Relaxed structures: Sc2AsTe

Films of Sc2AsTe were cut with (10-10) or (11-20) faces. Each has the bulk's composition, and bare surfaces. Indices refer to the conventional cell of the ordered crystal (R-3m). The in-plane lattice was held at the bulk's, and all atoms relaxed.

Sc2AsTe (R-3m), relaxed in r2SCAN+rVV10:
{"group": "R-3m", "cell": {"a": 3.967, "c": 19.96}, "sites": [["As", "3a", 0, 0, 0], ["Sc", "6c", 0, 0, 0.2619], ["Te", "3b", 0, 0, 0.5]]}

The (10-10) surface of Sc2AsTe (R-3m), 11.3 Å film, relaxed in r2SCAN:
40
Lattice="20.0401 0 0 0 3.9823 0 0 0 23.2102" pbc="T T F"
Te 17.215 1.991 6.248
As 6.518 1.991 6.525
Sc 1.241 1.991 6.845
Sc 12.192 1.991 6.817
As 13.681 0 7.335
Te 3.152 0 7.519
Sc 7.771 0 7.552
Sc 18.572 0 7.717
Te 9.948 1.991 8.45
Sc 5.067 1.991 8.645
Sc 15.051 1.991 8.551
As 20.016 1.991 9.038
Sc 11.984 0 9.653
As 6.548 0 9.923
Te 16.789 0 9.912
Sc 1.445 0 10.12
As 13.41 1.991 10.796
Sc 8.1 1.991 10.922
Te 3.336 1.991 11.216
Sc 18.614 1.991 11.244
Te 10.024 0 11.994
Sc 14.787 0 11.967
Sc 5.26 0 12.288
As 19.991 0 12.414
Sc 11.915 1.991 13.09
As 6.812 1.991 13.288
Te 16.611 1.991 13.298
Sc 1.376 1.991 13.557
As 13.384 0 14.172
Sc 8.293 0 14.565
Sc 18.349 0 14.659
Te 3.412 0 14.76
Sc 14.828 1.991 15.494
Sc 5.589 1.991 15.658
Te 10.208 1.991 15.691
As 19.719 1.991 15.875
Sc 1.168 0 16.393
Sc 12.119 0 16.366
As 6.842 0 16.685
Te 16.185 0 16.962

The (10-10) surface of Sc2AsTe (R-3m), 11.3 Å film, relaxed in PBEsol:
40
Lattice="19.8073 0 0 0 3.9297 0 0 0 23.2102" pbc="T T F"
Te 16.991 1.965 6.322
As 6.402 1.965 6.579
Sc 1.243 1.965 6.893
Sc 12.03 1.965 6.871
As 13.534 0 7.398
Te 3.135 0 7.558
Sc 7.679 0 7.602
Sc 18.353 0 7.797
Te 9.815 1.965 8.504
Sc 14.888 1.965 8.615
Sc 4.989 1.965 8.72
As 19.788 1.965 9.058
Sc 11.82 0 9.691
As 6.465 0 9.942
Te 16.599 0 9.952
Sc 1.449 0 10.133
As 13.242 1.965 10.805
Sc 8.004 1.965 10.925
Te 3.304 1.965 11.225
Sc 18.404 1.965 11.246
Te 9.901 0 11.985
Sc 14.608 0 11.964
Sc 5.201 0 12.286
As 19.77 0 12.405
Sc 11.756 1.965 13.077
As 6.74 1.965 13.268
Te 16.413 1.965 13.258
Sc 1.385 1.965 13.519
As 13.224 0 14.152
Sc 8.216 0 14.49
Sc 18.124 0 14.595
Te 3.39 0 14.707
Sc 14.659 1.965 15.414
Sc 5.526 1.965 15.608
Te 10.07 1.965 15.652
As 19.478 1.965 15.812
Sc 1.175 0 16.339
Sc 11.962 0 16.317
As 6.803 0 16.631
Te 16.021 0 16.888

The (10-10) surface of Sc2AsTe (R-3m), 11.3 Å film, relaxed in r2SCAN+rVV10:
40
Lattice="19.9602 0 0 0 3.9674 0 0 0 23.2102" pbc="T T F"
Te 17.04 1.984 6.284
As 6.521 1.984 6.53
Sc 1.26 1.984 6.827
Sc 12.095 1.984 6.797
As 13.57 0 7.397
Te 3.166 0 7.517
Sc 7.779 0 7.563
Sc 18.471 0 7.701
Te 9.917 1.984 8.51
Sc 5.07 1.984 8.648
Sc 14.979 1.984 8.575
As 19.924 1.984 9.001
Sc 11.912 0 9.716
As 6.539 0 9.924
Te 16.713 0 9.918
Sc 1.438 0 10.085
As 13.352 1.984 10.828
Sc 8.076 1.984 10.942
Te 3.325 1.984 11.175
Sc 18.533 1.984 11.215
Te 9.981 0 12.035
Sc 14.734 0 11.996
Sc 5.231 0 12.269
As 19.915 0 12.382
Sc 11.869 1.984 13.125
As 6.768 1.984 13.287
Te 16.554 1.984 13.292
Sc 1.395 1.984 13.494
As 13.343 0 14.209
Sc 8.237 0 14.562
Sc 18.288 0 14.635
Te 3.39 0 14.7
Sc 14.796 1.984 15.509
Sc 5.528 1.984 15.647
Te 10.141 1.984 15.693
As 19.698 1.984 15.814
Sc 1.212 0 16.413
Sc 12.047 0 16.383
As 6.785 0 16.68
Te 16.227 0 16.927

The (11-20) surface of Sc2AsTe (R-3m), 13.8 Å film, relaxed in r2SCAN:
28
Lattice="7.0646 -0.0033 0 -2.2417 6.5231 0 0 0 24.7897" pbc="T T F"
Te 3.532 -0.002 6.228
As -1.121 3.262 6.351
Sc 0.979 1.608 6.697
Sc 3.844 4.912 6.697
Sc 4.937 1.69 8.297
Sc -0.114 4.83 8.297
As 0 0 8.475
Te 2.411 3.26 8.451
Te 3.532 -0.002 10.396
Sc 0.966 1.554 10.441
As -1.121 3.262 10.383
Sc 3.857 4.966 10.441
As 0 0 12.395
Sc 4.969 1.712 12.395
Te 2.411 3.26 12.395
Sc -0.146 4.808 12.395
Sc 0.966 1.554 14.349
Sc 3.857 4.966 14.349
Te 3.532 -0.002 14.393
As -1.121 3.262 14.406
As 0 0 16.314
Te 2.411 3.26 16.338
Sc 4.937 1.69 16.492
Sc -0.114 4.83 16.492
Sc 0.979 1.608 18.093
Sc 3.844 4.912 18.093
As -1.121 3.262 18.438
Te 3.532 -0.002 18.562

The (11-20) surface of Sc2AsTe (R-3m), 13.8 Å film, relaxed in PBEsol:
28
Lattice="6.9814 0.0002 0 -2.2121 6.4369 0 0 0 24.7897" pbc="T T F"
Te 3.491 0 6.306
As -1.106 3.218 6.404
Sc 0.985 1.598 6.764
Sc 3.784 4.839 6.764
Sc 4.878 1.673 8.36
Sc -0.109 4.764 8.36
As 0 0 8.52
Te 2.385 3.219 8.532
Te 3.491 0 10.421
As -1.106 3.218 10.405
Sc 0.963 1.536 10.469
Sc 3.806 4.901 10.469
As 0 0 12.395
Sc 4.906 1.692 12.395
Te 2.385 3.219 12.395
Sc -0.137 4.746 12.395
Sc 0.963 1.536 14.321
Sc 3.806 4.901 14.321
Te 3.491 0 14.369
As -1.106 3.218 14.385
As 0 0 16.27
Te 2.385 3.219 16.258
Sc 4.878 1.673 16.43
Sc -0.109 4.764 16.43
Sc 0.985 1.598 18.026
Sc 3.784 4.839 18.026
As -1.106 3.218 18.386
Te 3.491 0 18.484

The (11-20) surface of Sc2AsTe (R-3m), 13.8 Å film, relaxed in r2SCAN+rVV10:
28
Lattice="7.0367 -0.0039 0 -2.2334 6.4988 0 0 0 24.7897" pbc="T T F"
Te 3.518 -0.002 6.244
As -1.117 3.249 6.364
Sc 0.98 1.601 6.705
Sc 3.823 4.894 6.705
Sc 4.915 1.684 8.314
Sc -0.112 4.811 8.314
As 0 0 8.486
Te 2.402 3.247 8.468
Te 3.518 -0.002 10.402
Sc 0.966 1.549 10.447
As -1.117 3.249 10.389
Sc 3.837 4.946 10.447
As 0 0 12.395
Sc 4.946 1.704 12.395
Te 2.402 3.247 12.395
Sc -0.143 4.791 12.395
Sc 0.966 1.549 14.343
Sc 3.837 4.946 14.343
Te 3.518 -0.002 14.387
As -1.117 3.249 14.401
As 0 0 16.304
Te 2.402 3.247 16.321
Sc 4.915 1.684 16.476
Sc -0.112 4.811 16.476
Sc 0.98 1.601 18.084
Sc 3.823 4.894 18.084
As -1.117 3.249 18.426
Te 3.518 -0.002 18.545
